Computed properties of RbIn3C5 (Amm2)

This crystal was derived from CsB3C5 (Amm2; itself made from CsC8 by substitution) by replacing Cs by Rb, then replacing B by In.

Structure relaxed by PBEsol in the program VASP.

Computing times, on virtual CPUs of a shared server
Method | k-points | One run
PBEsol (VASP) | 5×6×6 | 3.5 min on 2 CPUs
One run is the wall time to compute the 9-atom cell from scratch, at fixed geometry with those k-points, plus any analysis of its bands, orbitals and charges, which differs between methods.

An atom moved by 1.2 Å as the cell relaxed, so its bonds may not be those that it was built with. The cell's proportions changed by 59% as it relaxed. A machine-learned potential finds that this structure, once disturbed, distorts and gains at least 259 meV per atom. The density of states is a broadened average over interpolated bands, and can be 20% or more from the value at the Fermi level itself. The orbitals' densities at the program's own Fermi level add up to more than the PBEsol density of states. Two such values in three are over 10% too low, and some by half. The formation energy's elemental references include diamond-cubic C.

The crystal is orthorhombic (Amm2). Its primitive cell in extended XYZ format, in Å:
9
Lattice="5.9655 0 0 0 -2.5332 -7.8167 0 2.5332 -7.8167" pbc="T T T"
In 0 1.265 -7.088
In 0 -1.265 -7.088
In 0 0 -4.351
C 0 0 -11.549
C 0 1.249 -9.384
C 0 -1.249 -9.384
C 0 0 -2.047
C 0 0 -10.138
Rb 2.983 0 -1.505

Formation energy (eV/atom): PBEsol gives 0.869
Volume per atom (Å³): PBEsol gives 26.25
Density of states at E_F (states/eV per atom): PBEsol gives 0.29

It has no band gap in PBEsol, and the states at the Fermi level are mainly C p and In p. The machine-learned potential MACE-MPA-0 has no result, as it relaxes the parent to another structure.

In PBEsol it is unstable against its elements.